Relaxed structures: La2YSb2

In La2YSb2, one Sb atom in 16 was replaced by Si, Ga or Sn. All runs used one cell of 40 atoms, in which the atoms and the lattice relaxed.

La2YSb2 (P4/mbm), relaxed in PBEsol:
{"group": "P4/mbm", "cell": {"a": 8.324, "c": 4.374}, "sites": [["La", "4g", 0.1531, 0.3469, 0], ["Sb", "4h", 0.1509, 0.6509, 0.5], ["Y", "2b", 0, 0, 0.5]]}

La2YSb2 (P4/mbm), relaxed in HSE06:
{"group": "P4/mbm", "cell": {"a": 8.436, "c": 4.428}, "sites": [["La", "4g", 0.1524, 0.3476, 0], ["Sb", "4h", 0.1525, 0.6525, 0.5], ["Y", "2b", 0, 0, 0.5]]}

Si substituting for Sb in La2YSb2 (P4/mbm), 1 in 16, relaxed in r2SCAN:
{"group": "Imm2", "cell": {"a": 11.94, "b": 17.756, "c": 11.941}, "sites": [["La", "4d", 0, 0.1212, 0.6585], ["La", "4d", 0, 0.1247, 0.3507], ["La", "4d", 0, 0.3748, 0.3484], ["La", "4d", 0, 0.3753, 0.6504], ["La", "8e", 0.1481, 0.1228, 0.9952], ["La", "8e", 0.1511, 0.3752, 0.0008], ["Sb", "2a", 0, 0, 0.1527], ["Sb", "2b", 0, 0.5, 0.1562], ["Sb", "2b", 0, 0.5, 0.8454], ["Sb", "4c", 0.1547, 0, 0.5002], ["Sb", "4c", 0.1551, 0.5, 0.5], ["Sb", "4d", 0, 0.2489, 0.1543], ["Sb", "4d", 0, 0.2516, 0.8449], ["Sb", "8e", 0.1553, 0.2506, 0.5001], ["Si", "2a", 0, 0, 0.8406], ["Y", "4c", 0.2416, 0, 0.7533], ["Y", "4c", 0.2495, 0, 0.2502], ["Y", "8e", 0.2498, 0.2482, 0.2496]]}

Si substituting for Sb in La2YSb2 (P4/mbm), 1 in 16, relaxed in PBEsol:
{"group": "Imm2", "cell": {"a": 11.723, "b": 17.509, "c": 11.719}, "sites": [["La", "4d", 0, 0.1218, 0.1607], ["La", "4d", 0, 0.1243, 0.8472], ["La", "4d", 0, 0.3745, 0.8459], ["La", "4d", 0, 0.3756, 0.153], ["La", "8e", 0.1509, 0.1231, 0.495], ["La", "8e", 0.1538, 0.3752, 0.5012], ["Sb", "2a", 0, 0, 0.6471], ["Sb", "2b", 0, 0.5, 0.35], ["Sb", "2b", 0, 0.5, 0.6524], ["Sb", "4c", 0.1502, 0, 0.0005], ["Sb", "4c", 0.1509, 0.5, 0.9999], ["Sb", "4d", 0, 0.2488, 0.6498], ["Sb", "4d", 0, 0.2519, 0.3491], ["Sb", "8e", 0.1508, 0.2503, 0.0004], ["Si", "2a", 0, 0, 0.3454], ["Y", "4c", 0.242, 0, 0.2535], ["Y", "4c", 0.2494, 0, 0.7502], ["Y", "8e", 0.2497, 0.2476, 0.7497]]}

Si substituting for Sb in La2YSb2 (P4/mbm), 1 in 16, relaxed in HSE06:
{"group": "Imm2", "cell": {"a": 11.883, "b": 17.722, "c": 11.883}, "sites": [["La", "4d", 0, 0.1245, 0.3475], ["La", "4d", 0, 0.1254, 0.6532], ["La", "4d", 0, 0.3756, 0.6515], ["La", "4d", 0, 0.3785, 0.3399], ["La", "8e", 0.1501, 0.3771, 0.0051], ["La", "8e", 0.1529, 0.1248, 0.9989], ["Sb", "2a", 0, 0, 0.1516], ["Sb", "2a", 0, 0, 0.8461], ["Sb", "2b", 0, 0.5, 0.8507], ["Sb", "4c", 0.1521, 0.5, 0.4996], ["Sb", "4c", 0.1525, 0, 0.5], ["Sb", "4d", 0, 0.2482, 0.1525], ["Sb", "4d", 0, 0.2512, 0.8483], ["Sb", "8e", 0.1526, 0.2495, 0.4998], ["Si", "2b", 0, 0.5, 0.1569], ["Y", "4c", 0.242, 0.5, 0.2466], ["Y", "4c", 0.2494, 0.5, 0.7499], ["Y", "8e", 0.2497, 0.252, 0.7503]]}

Ga substituting for Sb in La2YSb2 (P4/mbm), 1 in 16, relaxed in r2SCAN:
{"group": "Imm2", "cell": {"a": 11.959, "b": 17.807, "c": 11.917}, "sites": [["Ga", "2b", 0, 0.5, 0.6574], ["La", "4d", 0, 0.1247, 0.8493], ["La", "4d", 0, 0.1253, 0.1519], ["La", "4d", 0, 0.376, 0.1499], ["La", "4d", 0, 0.3789, 0.8412], ["La", "8e", 0.1498, 0.3762, 0.5035], ["La", "8e", 0.1514, 0.1246, 0.4995], ["Sb", "2a", 0, 0, 0.3443], ["Sb", "2a", 0, 0, 0.6546], ["Sb", "2b", 0, 0.5, 0.35], ["Sb", "4c", 0.1545, 0.5, 0.9996], ["Sb", "4c", 0.1549, 0, 0.9996], ["Sb", "4d", 0, 0.2483, 0.6547], ["Sb", "4d", 0, 0.2509, 0.3456], ["Sb", "8e", 0.1546, 0.25, 0.0003], ["Y", "4c", 0.2425, 0.5, 0.7468], ["Y", "4c", 0.2494, 0.5, 0.2501], ["Y", "8e", 0.2497, 0.2526, 0.2509]]}

Ga substituting for Sb in La2YSb2 (P4/mbm), 1 in 16, relaxed in PBEsol:
{"group": "Imm2", "cell": {"a": 11.744, "b": 17.57, "c": 11.686}, "sites": [["Ga", "2a", 0, 0, 0.3485], ["La", "4d", 0, 0.1218, 0.1608], ["La", "4d", 0, 0.1235, 0.846], ["La", "4d", 0, 0.3743, 0.8454], ["La", "4d", 0, 0.3754, 0.1535], ["La", "8e", 0.1536, 0.1244, 0.4968], ["La", "8e", 0.1543, 0.3755, 0.5008], ["Sb", "2a", 0, 0, 0.6428], ["Sb", "2b", 0, 0.5, 0.35], ["Sb", "2b", 0, 0.5, 0.6518], ["Sb", "4c", 0.1499, 0, 0.0009], ["Sb", "4c", 0.1506, 0.5, 0.0003], ["Sb", "4d", 0, 0.2491, 0.6498], ["Sb", "4d", 0, 0.2517, 0.3498], ["Sb", "8e", 0.1496, 0.2494, 0], ["Y", "4c", 0.2438, 0, 0.2531], ["Y", "4c", 0.2493, 0, 0.75], ["Y", "8e", 0.2496, 0.2469, 0.7492]]}

Ga substituting for Sb in La2YSb2 (P4/mbm), 1 in 16, relaxed in HSE06:
{"group": "Imm2", "cell": {"a": 11.906, "b": 17.784, "c": 11.856}, "sites": [["Ga", "2a", 0, 0, 0.3462], ["La", "4d", 0, 0.1213, 0.1603], ["La", "4d", 0, 0.1236, 0.8476], ["La", "4d", 0, 0.3746, 0.8463], ["La", "4d", 0, 0.3755, 0.1529], ["La", "8e", 0.1523, 0.1242, 0.4966], ["La", "8e", 0.1533, 0.3754, 0.5006], ["Sb", "2a", 0, 0, 0.6457], ["Sb", "2b", 0, 0.5, 0.3481], ["Sb", "2b", 0, 0.5, 0.6533], ["Sb", "4c", 0.1519, 0, 0.0005], ["Sb", "4c", 0.1523, 0.5, 0.0005], ["Sb", "4d", 0, 0.2491, 0.6519], ["Sb", "4d", 0, 0.2519, 0.3479], ["Sb", "8e", 0.1517, 0.2498, 0.9999], ["Y", "4c", 0.2434, 0, 0.2531], ["Y", "4c", 0.2494, 0, 0.7498], ["Y", "8e", 0.2496, 0.2475, 0.7492]]}

Sn substituting for Sb in La2YSb2 (P4/mbm), 1 in 16, relaxed in r2SCAN:
{"group": "Imm2", "cell": {"a": 11.986, "b": 17.809, "c": 11.964}, "sites": [["La", "4d", 0, 0.1243, 0.1523], ["La", "4d", 0, 0.1245, 0.8489], ["La", "4d", 0, 0.3749, 0.8489], ["La", "4d", 0, 0.3752, 0.1509], ["La", "8e", 0.151, 0.3752, 0.4999], ["La", "8e", 0.1511, 0.1251, 0.4998], ["Sb", "2a", 0, 0, 0.6529], ["Sb", "2b", 0, 0.5, 0.3451], ["Sb", "2b", 0, 0.5, 0.6551], ["Sb", "4c", 0.1548, 0.5, 0.0004], ["Sb", "4c", 0.1549, 0, 0], ["Sb", "4d", 0, 0.25, 0.6549], ["Sb", "4d", 0, 0.2507, 0.3451], ["Sb", "8e", 0.1546, 0.2497, 0.9997], ["Sn", "2a", 0, 0, 0.3464], ["Y", "4c", 0.2482, 0, 0.2511], ["Y", "4c", 0.2497, 0, 0.7498], ["Y", "8e", 0.2499, 0.249, 0.7496]]}

Sn substituting for Sb in La2YSb2 (P4/mbm), 1 in 16, relaxed in PBEsol:
{"group": "Imm2", "cell": {"a": 11.772, "b": 17.562, "c": 11.738}, "sites": [["La", "4d", 0, 0.1243, 0.8456], ["La", "4d", 0, 0.1245, 0.1549], ["La", "4d", 0, 0.3749, 0.8464], ["La", "4d", 0, 0.3751, 0.1535], ["La", "8e", 0.1537, 0.3753, 0.5], ["La", "8e", 0.1544, 0.1256, 0.5001], ["Sb", "2a", 0, 0, 0.647], ["Sb", "2b", 0, 0.5, 0.3493], ["Sb", "2b", 0, 0.5, 0.6509], ["Sb", "4c", 0.1505, 0, 0.0002], ["Sb", "4c", 0.1507, 0.5, 0.0004], ["Sb", "4d", 0, 0.2501, 0.6506], ["Sb", "4d", 0, 0.2506, 0.3496], ["Sb", "8e", 0.15, 0.2494, 0.9997], ["Sn", "2a", 0, 0, 0.3513], ["Y", "4c", 0.2487, 0, 0.251], ["Y", "4c", 0.2497, 0, 0.7498], ["Y", "8e", 0.2499, 0.2489, 0.7496]]}

Sn substituting for Sb in La2YSb2 (P4/mbm), 1 in 16, relaxed in HSE06:
{"group": "Imm2", "cell": {"a": 11.93, "b": 17.773, "c": 11.906}, "sites": [["La", "4d", 0, 0.1243, 0.1542], ["La", "4d", 0, 0.1243, 0.8468], ["La", "4d", 0, 0.3749, 0.8472], ["La", "4d", 0, 0.3753, 0.1527], ["La", "8e", 0.1528, 0.3752, 0.4999], ["La", "8e", 0.1532, 0.1252, 0.4998], ["Sb", "2a", 0, 0, 0.6495], ["Sb", "2b", 0, 0.5, 0.3476], ["Sb", "2b", 0, 0.5, 0.6526], ["Sb", "4c", 0.1523, 0.5, 0.0005], ["Sb", "4c", 0.1523, 0, 0], ["Sb", "4d", 0, 0.25, 0.6524], ["Sb", "4d", 0, 0.2508, 0.3477], ["Sb", "8e", 0.1519, 0.2496, 0.9997], ["Sn", "2a", 0, 0, 0.3492], ["Y", "4c", 0.2482, 0, 0.2511], ["Y", "4c", 0.2497, 0, 0.7497], ["Y", "8e", 0.2499, 0.2489, 0.7497]]}
